Relaxed structures: Fe4SbAs

In Fe4SbAs, a fraction x of the Sb atoms was replaced by Pb. Every composition used one cell of 12 atoms with 2 of these sites, and the atoms and the lattice relaxed.

Fe4PbAs (P4mm), spin-polarized, relaxed in PBEsol (VASP):
{"group": "P4mm", "cell": {"a": 3.829, "c": 6.024}, "sites": [["As", "1a", 0, 0, 0.7135], ["Fe", "1a", 0, 0, 0.2428], ["Fe", "1b", 0.5, 0.5, 0.7519], ["Fe", "2c", 0, 0.5, 0.9878], ["Pb", "1b", 0.5, 0.5, 0.3163]]}
